Relaxed structures: Ca2HfTaN4

In Ca2HfTaN4, one N atom in 16 (next to 3 Ca, 2 Hf and 1 Ta) was replaced by C, O or P. All runs used one cell of 32 atoms, in which the atoms and the lattice relaxed.

Ca2HfTaN4 (P2/m), relaxed in HSE06:
{"group": "P2/m", "cell": {"a": 5.566, "b": 3.213, "c": 5.851, "beta": 108.39}, "sites": [["Ca", "1a", 0, 0, 0], ["Ca", "1e", 0.5, 0.5, 0], ["Hf", "1f", 0, 0.5, 0.5], ["N", "2m", 0.2465, 0, 0.7112], ["N", "2n", 0.2692, 0.5, 0.2879], ["Ta", "1g", 0.5, 0, 0.5]]}

C substituting for N (next to 3 Ca, 2 Hf and 1 Ta) in Ca2HfTaN4 (P2/m), 1 in 16, relaxed in r2SCAN:
32
Lattice="-3.7352 0 -5.5659 5.5926 6.4525 -0.0019 5.5926 -6.4525 -0.0019" pbc="T T T"
Ca -0.943 -1.602 -5.565
Ca 4.67 -1.637 -5.554
Ca 1.848 0 -5.565
Ca -0.943 1.602 -5.565
Ca 4.67 1.637 -5.554
N 2.824 -4.829 -3.973
N 5.533 -3.244 -3.959
N 2.835 -1.614 -3.951
N -0.006 0 -3.972
N 5.519 0 -3.958
N 2.835 1.614 -3.951
N 5.533 3.244 -3.959
N 2.824 4.829 -3.973
Ta 3.726 -3.224 -2.777
Hf 0.916 -1.6 -2.795
Hf 6.532 -1.612 -2.782
Ta 3.734 0 -2.796
Ta 9.24 0 -2.752
Hf 0.916 1.6 -2.795
Hf 6.532 1.612 -2.782
Ta 3.726 3.224 -2.777
N 4.633 -4.815 -1.612
N 1.921 -3.213 -1.617
N 4.607 -1.618 -1.616
N 1.906 0 -1.613
C 7.525 0 -1.606
N 4.607 1.618 -1.616
N 1.921 3.213 -1.617
N 4.633 4.815 -1.612
Ca 5.604 -3.217 -0.005
Ca 11.17 0 -0.01
Ca 5.604 3.217 -0.005

C substituting for N (next to 3 Ca, 2 Hf and 1 Ta) in Ca2HfTaN4 (P2/m), 1 in 16, relaxed in PBEsol:
32
Lattice="-3.712 0 -5.5301 5.5577 6.4106 -0.0019 5.5577 -6.4106 -0.0019" pbc="T T T"
Ca -0.937 -1.593 -5.53
Ca 4.64 -1.625 -5.519
Ca 1.834 0 -5.527
Ca -0.937 1.593 -5.53
Ca 4.64 1.625 -5.519
N 2.809 -4.797 -3.954
N -0.016 0 -3.95
N 2.809 4.797 -3.954
N 5.499 -3.221 -3.941
N 2.817 -1.603 -3.932
N 5.488 0 -3.941
N 2.817 1.603 -3.932
N 5.499 3.221 -3.941
Ta 3.702 -3.204 -2.762
Hf 0.912 -1.593 -2.775
Hf 6.49 -1.6 -2.764
Ta 3.71 0 -2.776
Hf 0.912 1.593 -2.775
Hf 6.49 1.6 -2.764
Ta 3.702 3.204 -2.762
Ta 9.197 0 -2.739
N 4.603 -4.786 -1.595
N 1.907 -3.193 -1.598
N 4.577 -1.606 -1.599
N 1.896 0 -1.595
C 7.474 0 -1.586
N 4.577 1.606 -1.599
N 1.907 3.193 -1.598
N 4.603 4.786 -1.595
Ca 5.568 -3.196 -0.006
Ca 11.102 0 -0.008
Ca 5.568 3.196 -0.006

C substituting for N (next to 3 Ca, 2 Hf and 1 Ta) in Ca2HfTaN4 (P2/m), 1 in 16, relaxed in HSE06:
32
Lattice="-3.7311 0 -5.563 5.5852 6.4442 -0.0011 5.5852 -6.4442 -0.0011" pbc="T T T"
Ca -0.942 -1.599 -5.562
Ca 4.663 -1.634 -5.551
Ca 1.845 0 -5.562
Ca -0.942 1.599 -5.562
Ca 4.663 1.634 -5.551
N 2.821 -4.821 -3.97
N 5.52 -3.24 -3.953
N -0.011 0 -3.967
N 5.507 0 -3.953
N 5.52 3.24 -3.953
N 2.821 4.821 -3.97
N 2.833 -1.61 -3.946
N 2.833 1.61 -3.946
Ta 3.721 -3.224 -2.774
Hf 0.915 -1.598 -2.794
Hf 6.522 -1.609 -2.78
Ta 3.729 0 -2.794
Hf 0.915 1.598 -2.794
Hf 6.522 1.609 -2.78
Ta 3.721 3.224 -2.774
Ta 9.226 0 -2.749
N 4.626 -4.805 -1.611
N 1.923 -3.209 -1.618
N 4.597 -1.615 -1.616
N 1.908 0 -1.614
C 7.519 0 -1.603
N 4.597 1.615 -1.616
N 1.923 3.209 -1.618
N 4.626 4.805 -1.611
Ca 5.597 -3.212 -0.005
Ca 11.155 0 -0.008
Ca 5.597 3.212 -0.005

O substituting for N (next to 3 Ca, 2 Hf and 1 Ta) in Ca2HfTaN4 (P2/m), 1 in 16, relaxed in r2SCAN:
32
Lattice="-3.7269 0 -5.542 5.5866 6.4267 -0.0062 5.5866 -6.4267 -0.0062" pbc="T T T"
Ca 4.642 -1.6 -5.549
Ca -3.71 0 -5.534
Ca 1.838 0 -5.523
Ca 4.642 1.6 -5.549
N 5.554 -3.195 -3.962
N 2.823 -1.607 -3.965
N -0.06 0 -3.966
N 5.552 0 -3.95
N 2.823 1.607 -3.965
N 5.554 3.195 -3.962
N 2.828 -4.833 -3.93
N 2.828 4.833 -3.93
Ta 3.706 -3.232 -2.78
Hf 0.958 -1.618 -2.761
Hf 6.47 -1.642 -2.804
Ta -1.733 0 -2.828
Ta 3.709 0 -2.764
Hf 0.958 1.618 -2.761
Hf 6.47 1.642 -2.804
Ta 3.706 3.232 -2.78
N 4.613 -4.845 -1.604
N 1.899 -3.23 -1.594
N 4.633 -1.605 -1.599
N 1.913 0 -1.59
O 7.438 0 -1.561
N 4.633 1.605 -1.599
N 1.899 3.23 -1.594
N 4.613 4.845 -1.604
Ca 5.584 -3.22 -0.011
Ca 2.798 -1.623 -0.012
Ca 2.798 1.623 -0.012
Ca 5.584 3.22 -0.011

O substituting for N (next to 3 Ca, 2 Hf and 1 Ta) in Ca2HfTaN4 (P2/m), 1 in 16, relaxed in PBEsol:
32
Lattice="-3.7035 0 -5.5079 5.5506 6.3867 -0.0056 5.5506 -6.3867 -0.0056" pbc="T T T"
Ca 4.613 -1.591 -5.513
Ca -3.689 0 -5.502
Ca 1.826 0 -5.489
Ca 4.613 1.591 -5.513
N 2.81 -4.804 -3.913
N 5.515 -3.176 -3.944
N 2.807 -1.596 -3.946
N -0.058 0 -3.948
N 5.514 0 -3.933
N 2.807 1.596 -3.946
N 5.515 3.176 -3.944
N 2.81 4.804 -3.913
Ta 3.685 -3.208 -2.761
Hf 6.433 -1.63 -2.785
Ta -1.735 0 -2.81
Hf 6.433 1.63 -2.785
Ta 3.685 3.208 -2.761
Hf 0.948 -1.606 -2.745
Ta 3.686 0 -2.748
Hf 0.948 1.606 -2.745
N 4.582 -4.812 -1.587
N 1.888 -3.209 -1.576
N 4.601 -1.596 -1.582
N 1.899 0 -1.572
N 4.601 1.596 -1.582
N 1.888 3.209 -1.576
N 4.582 4.812 -1.587
O 7.399 0 -1.549
Ca 5.548 -3.199 -0.009
Ca 2.779 -1.611 -0.011
Ca 2.779 1.611 -0.011
Ca 5.548 3.199 -0.009

O substituting for N (next to 3 Ca, 2 Hf and 1 Ta) in Ca2HfTaN4 (P2/m), 1 in 16, relaxed in HSE06:
32
Lattice="-3.7217 0 -5.5391 5.5792 6.4156 -0.0065 5.5792 -6.4156 -0.0065" pbc="T T T"
Ca 4.637 -1.598 -5.544
Ca -3.704 0 -5.533
Ca 1.833 0 -5.518
Ca 4.637 1.598 -5.544
N 5.543 -3.189 -3.96
N 2.822 -1.603 -3.966
N -0.064 0 -3.965
N 2.822 1.603 -3.966
N 5.543 3.189 -3.96
N 2.826 -4.824 -3.926
N 5.542 0 -3.947
N 2.826 4.824 -3.926
Ta 3.702 -3.224 -2.778
Hf 0.957 -1.616 -2.761
Hf 6.462 -1.638 -2.802
Ta -1.728 0 -2.826
Ta 3.698 0 -2.763
Hf 0.957 1.616 -2.761
Hf 6.462 1.638 -2.802
Ta 3.702 3.224 -2.778
N 4.604 -4.839 -1.603
N 1.901 -3.225 -1.593
N 4.627 -1.604 -1.6
N 1.915 0 -1.589
O 7.43 0 -1.567
N 4.627 1.604 -1.6
N 1.901 3.225 -1.593
N 4.604 4.839 -1.603
Ca 5.577 -3.214 -0.012
Ca 2.795 -1.62 -0.013
Ca 2.795 1.62 -0.013
Ca 5.577 3.214 -0.012

P substituting for N (next to 3 Ca, 2 Hf and 1 Ta) in Ca2HfTaN4 (P2/m), 1 in 16, relaxed in r2SCAN:
32
Lattice="-3.7699 0 -5.6364 5.6367 6.5011 0.0032 5.6367 -6.5011 0.0032" pbc="T T T"
Ca 4.748 -1.761 -5.535
Ca 1.738 0 -5.544
Ca 4.748 1.761 -5.535
N 2.848 -4.865 -4.035
N 5.601 -3.311 -4.008
N 2.849 -1.617 -3.979
N -0.051 0 -4.015
N 5.57 0 -3.995
N 2.849 1.617 -3.979
N 5.601 3.311 -4.008
N 2.848 4.865 -4.035
Hf 6.519 -1.701 -2.886
Ta -1.824 0 -2.917
Hf 6.519 1.701 -2.886
Ta 3.738 -3.288 -2.785
Hf 0.945 -1.622 -2.805
Ta 3.748 0 -2.843
Hf 0.945 1.622 -2.805
Ta 3.738 3.288 -2.785
N 1.936 -3.232 -1.654
N 4.622 -1.642 -1.661
N 4.622 1.642 -1.661
N 1.936 3.232 -1.654
N 4.688 -4.827 -1.641
N 1.922 0 -1.64
N 4.688 4.827 -1.641
P 7.541 0 -1.414
Ca 5.673 -3.21 -0.019
Ca 2.805 -1.615 -0.022
Ca 11.242 0 -0.013
Ca 2.805 1.615 -0.022
Ca 5.673 3.21 -0.019

P substituting for N (next to 3 Ca, 2 Hf and 1 Ta) in Ca2HfTaN4 (P2/m), 1 in 16, relaxed in PBEsol:
32
Lattice="-3.7452 0 -5.598 5.6004 6.4566 0.0028 5.6004 -6.4566 0.0028" pbc="T T T"
Ca 4.719 -1.749 -5.502
Ca 1.726 0 -5.503
Ca 4.719 1.749 -5.502
N 2.83 -4.835 -4.011
N 5.56 -3.29 -3.988
N 2.833 -1.614 -3.962
N -0.05 0 -3.994
N 5.537 0 -3.978
N 2.833 1.614 -3.962
N 5.56 3.29 -3.988
N 2.83 4.835 -4.011
Hf 6.48 -1.69 -2.869
Ta -1.806 0 -2.887
Hf 6.48 1.69 -2.869
Ta 3.713 -3.254 -2.777
Hf 0.938 -1.61 -2.785
Ta 3.729 0 -2.816
Hf 0.938 1.61 -2.785
Ta 3.713 3.254 -2.777
N 4.653 -4.807 -1.625
N 1.921 -3.21 -1.634
N 4.595 -1.628 -1.641
N 1.915 0 -1.621
N 4.595 1.628 -1.641
N 1.921 3.21 -1.634
N 4.653 4.807 -1.625
P 7.489 0 -1.394
Ca 5.634 -3.191 -0.023
Ca 2.786 -1.603 -0.021
Ca 11.172 0 -0.011
Ca 2.786 1.603 -0.021
Ca 5.634 3.191 -0.023

P substituting for N (next to 3 Ca, 2 Hf and 1 Ta) in Ca2HfTaN4 (P2/m), 1 in 16, relaxed in HSE06:
32
Lattice="-3.7657 0 -5.635 5.6285 6.4915 0.0046 5.6285 -6.4915 0.0046" pbc="T T T"
Ca 4.738 -1.758 -5.529
Ca 1.736 0 -5.542
Ca 4.738 1.758 -5.529
N 2.844 -4.847 -4.037
N 5.586 -3.309 -4.004
N 2.846 -1.608 -3.974
N -0.054 0 -4.016
N 5.557 0 -3.99
N 2.846 1.608 -3.974
N 5.586 3.309 -4.004
N 2.844 4.847 -4.037
Hf 6.506 -1.698 -2.882
Ta -1.815 0 -2.915
Hf 6.506 1.698 -2.882
Ta 3.731 -3.305 -2.785
Hf 0.945 -1.619 -2.803
Ta 3.744 0 -2.84
Hf 0.945 1.619 -2.803
Ta 3.731 3.305 -2.785
N 1.936 -3.232 -1.656
N 4.612 -1.633 -1.665
N 4.612 1.633 -1.665
N 1.936 3.232 -1.656
N 4.68 -4.813 -1.634
N 1.922 0 -1.64
N 4.68 4.813 -1.634
P 7.535 0 -1.407
Ca 5.664 -3.203 -0.018
Ca 2.8 -1.612 -0.023
Ca 11.227 0 -0.007
Ca 2.8 1.612 -0.023
Ca 5.664 3.203 -0.018
